Relaxed structures: Al2PBi

In Al2PBi, one P atom in 8 was replaced by O, Ge or Te. All runs used one cell of 32 atoms, in which the atoms and the lattice relaxed.

Al2PBi (I-42d), relaxed in r2SCAN+rVV10 (our DFT code):
{"group": "I-42d", "cell": {"a": 5.907, "c": 11.633}, "sites": [["Al", "8d", 0.203, 0.75, 0.625], ["Bi", "4a", 0, 0, 0], ["P", "4b", 0, 0, 0.5]]}

Al2PBi (I-42d), relaxed in LDA (CP2K):
{"group": "I-42d", "cell": {"a": 5.851, "c": 11.539}, "sites": [["Al", "8d", 0.2043, 0.75, 0.625], ["Bi", "4a", 0, 0, 0], ["P", "4b", 0, 0, 0.5]]}

O substituting for P in Al2PBi (I-42d), 1 in 8, relaxed in r2SCAN (our DFT code):
{"group": "I-4", "cell": {"a": 8.314, "c": 22.91}, "sites": [["Al", "8g", 0.0194, 0.6998, 0.6974], ["Al", "8g", 0.0239, 0.2306, 0.9387], ["Al", "8g", 0.0241, 0.7288, 0.1873], ["Al", "8g", 0.0279, 0.218, 0.4331], ["Bi", "4e", 0, 0, 0.2512], ["Bi", "4f", 0, 0.5, 0.0063], ["Bi", "8g", 0.2433, 0.2543, 0.6272], ["O", "2d", 0, 0.5, 0.75], ["P", "2a", 0, 0, 0], ["P", "2b", 0, 0, 0.5], ["P", "2c", 0, 0.5, 0.25], ["P", "8g", 0.2399, 0.7412, 0.629]]}

O substituting for P in Al2PBi (I-42d), 1 in 8, relaxed in PBEsol (our DFT code):
{"group": "I-4", "cell": {"a": 8.306, "c": 22.743}, "sites": [["Al", "8g", 0.0199, 0.6985, 0.6979], ["Al", "8g", 0.0245, 0.7288, 0.1872], ["Al", "8g", 0.0246, 0.2313, 0.9392], ["Al", "8g", 0.0292, 0.216, 0.4323], ["Bi", "4e", 0, 0, 0.2519], ["Bi", "4f", 0, 0.5, 0.0078], ["Bi", "8g", 0.2425, 0.2547, 0.6272], ["O", "2d", 0, 0.5, 0.75], ["P", "2a", 0, 0, 0], ["P", "2b", 0, 0, 0.5], ["P", "2c", 0, 0.5, 0.25], ["P", "8g", 0.2388, 0.7398, 0.6293]]}

O substituting for P in Al2PBi (I-42d), 1 in 8, relaxed in r2SCAN+rVV10 (our DFT code):
{"group": "I-4", "cell": {"a": 8.294, "c": 22.817}, "sites": [["Al", "8g", 0.0194, 0.6994, 0.6976], ["Al", "8g", 0.024, 0.729, 0.1872], ["Al", "8g", 0.0241, 0.2309, 0.9389], ["Al", "8g", 0.0282, 0.2175, 0.4328], ["Bi", "4e", 0, 0, 0.2515], ["Bi", "4f", 0, 0.5, 0.0067], ["Bi", "8g", 0.2429, 0.2545, 0.6271], ["O", "2d", 0, 0.5, 0.75], ["P", "2a", 0, 0, 0], ["P", "2b", 0, 0, 0.5], ["P", "2c", 0, 0.5, 0.25], ["P", "8g", 0.2395, 0.7408, 0.6291]]}

Ge substituting for P in Al2PBi (I-42d), 1 in 8, relaxed in r2SCAN (our DFT code):
{"group": "I-4", "cell": {"a": 8.352, "c": 23.707}, "sites": [["Al", "8g", 0.0221, 0.2304, 0.4395], ["Al", "8g", 0.0233, 0.224, 0.9369], ["Al", "8g", 0.0234, 0.7262, 0.1879], ["Al", "8g", 0.0263, 0.728, 0.6837], ["Bi", "4e", 0, 0, 0.2506], ["Bi", "4f", 0, 0.5, 0.5031], ["Bi", "8g", 0.2476, 0.748, 0.3756], ["Ge", "2d", 0, 0.5, 0.75], ["P", "2a", 0, 0, 0], ["P", "2b", 0, 0, 0.5], ["P", "2c", 0, 0.5, 0.25], ["P", "8g", 0.2455, 0.7462, 0.1234]]}

Ge substituting for P in Al2PBi (I-42d), 1 in 8, relaxed in PBEsol (our DFT code):
{"group": "I-4", "cell": {"a": 8.331, "c": 23.645}, "sites": [["Al", "8g", 0.0222, 0.2306, 0.4398], ["Al", "8g", 0.0237, 0.2229, 0.9366], ["Al", "8g", 0.0242, 0.7258, 0.1881], ["Al", "8g", 0.0271, 0.7275, 0.6835], ["Bi", "4e", 0, 0, 0.2508], ["Bi", "4f", 0, 0.5, 0.5037], ["Bi", "8g", 0.2473, 0.7477, 0.3755], ["Ge", "2d", 0, 0.5, 0.75], ["P", "2a", 0, 0, 0], ["P", "2b", 0, 0, 0.5], ["P", "2c", 0, 0.5, 0.25], ["P", "8g", 0.245, 0.7457, 0.1232]]}

Ge substituting for P in Al2PBi (I-42d), 1 in 8, relaxed in r2SCAN+rVV10 (our DFT code):
{"group": "I-4", "cell": {"a": 8.328, "c": 23.641}, "sites": [["Al", "8g", 0.0222, 0.2305, 0.4396], ["Al", "8g", 0.0234, 0.2238, 0.9368], ["Al", "8g", 0.0235, 0.7261, 0.1879], ["Al", "8g", 0.0264, 0.7279, 0.6837], ["Bi", "4e", 0, 0, 0.2506], ["Bi", "4f", 0, 0.5, 0.5032], ["Bi", "8g", 0.2475, 0.7479, 0.3756], ["Ge", "2d", 0, 0.5, 0.75], ["P", "2a", 0, 0, 0], ["P", "2b", 0, 0, 0.5], ["P", "2c", 0, 0.5, 0.25], ["P", "8g", 0.2454, 0.7461, 0.1234]]}

Te substituting for P in Al2PBi (I-42d), 1 in 8, relaxed in r2SCAN (our DFT code):
{"group": "I-4", "cell": {"a": 8.462, "c": 23.394}, "sites": [["Al", "8g", 0.0227, 0.2295, 0.4402], ["Al", "8g", 0.0241, 0.7538, 0.6793], ["Al", "8g", 0.0241, 0.7224, 0.1874], ["Al", "8g", 0.0255, 0.2235, 0.9374], ["Bi", "4e", 0, 0, 0.2474], ["Bi", "4f", 0, 0.5, 0.5031], ["Bi", "8g", 0.2441, 0.2515, 0.1228], ["P", "2a", 0, 0, 0], ["P", "2b", 0, 0, 0.5], ["P", "2c", 0, 0.5, 0.25], ["P", "8g", 0.2437, 0.7453, 0.1229], ["Te", "2d", 0, 0.5, 0.75]]}

Te substituting for P in Al2PBi (I-42d), 1 in 8, relaxed in PBEsol (our DFT code):
{"group": "I-4", "cell": {"a": 8.451, "c": 23.264}, "sites": [["Al", "8g", 0.0234, 0.2291, 0.4403], ["Al", "8g", 0.0238, 0.7537, 0.6793], ["Al", "8g", 0.0247, 0.7217, 0.1873], ["Al", "8g", 0.0262, 0.2229, 0.9374], ["Bi", "4e", 0, 0, 0.2469], ["Bi", "4f", 0, 0.5, 0.5033], ["Bi", "8g", 0.2435, 0.2516, 0.1225], ["P", "2a", 0, 0, 0], ["P", "2b", 0, 0, 0.5], ["P", "2c", 0, 0.5, 0.25], ["P", "8g", 0.2437, 0.7453, 0.1229], ["Te", "2d", 0, 0.5, 0.75]]}

Te substituting for P in Al2PBi (I-42d), 1 in 8, relaxed in r2SCAN+rVV10 (our DFT code):
{"group": "I-4", "cell": {"a": 8.439, "c": 23.279}, "sites": [["Al", "8g", 0.0227, 0.2295, 0.4402], ["Al", "8g", 0.0239, 0.7539, 0.6794], ["Al", "8g", 0.0243, 0.7223, 0.1874], ["Al", "8g", 0.0255, 0.2233, 0.9374], ["Bi", "4e", 0, 0, 0.2472], ["Bi", "4f", 0, 0.5, 0.5032], ["Bi", "8g", 0.2439, 0.2516, 0.1228], ["P", "2a", 0, 0, 0], ["P", "2b", 0, 0, 0.5], ["P", "2c", 0, 0.5, 0.25], ["P", "8g", 0.2438, 0.7453, 0.1229], ["Te", "2d", 0, 0.5, 0.75]]}

Te substituting for P in Al2PBi (I-42d), 1 in 8, relaxed in HSE06 (our DFT code):
{"group": "I-4", "cell": {"a": 8.421, "c": 23.474}, "sites": [["Al", "8g", 0.0228, 0.2291, 0.4401], ["Al", "8g", 0.0233, 0.7542, 0.6792], ["Al", "8g", 0.0237, 0.7232, 0.1873], ["Al", "8g", 0.0254, 0.2232, 0.9374], ["Bi", "4e", 0, 0, 0.2476], ["Bi", "4f", 0, 0.5, 0.5031], ["Bi", "8g", 0.2439, 0.2515, 0.1226], ["P", "2a", 0, 0, 0], ["P", "2b", 0, 0, 0.5], ["P", "2c", 0, 0.5, 0.25], ["P", "8g", 0.2437, 0.7455, 0.1229], ["Te", "2d", 0, 0.5, 0.75]]}

Te substituting for P in Al2PBi (I-42d), 1 in 8, relaxed in LDA (CP2K):
{"group": "I-4", "cell": {"a": 8.363, "c": 23.093}, "sites": [["Al", "8g", 0.0223, 0.2302, 0.4402], ["Al", "8g", 0.0232, 0.754, 0.6795], ["Al", "8g", 0.0235, 0.7231, 0.1875], ["Al", "8g", 0.0246, 0.2243, 0.9374], ["Bi", "4e", 0, 0, 0.2474], ["Bi", "4f", 0, 0.5, 0.5031], ["Bi", "8g", 0.244, 0.2517, 0.1228], ["P", "2a", 0, 0, 0], ["P", "2b", 0, 0, 0.5], ["P", "2c", 0, 0.5, 0.25], ["P", "8g", 0.2436, 0.7456, 0.1229], ["Te", "2d", 0, 0.5, 0.75]]}
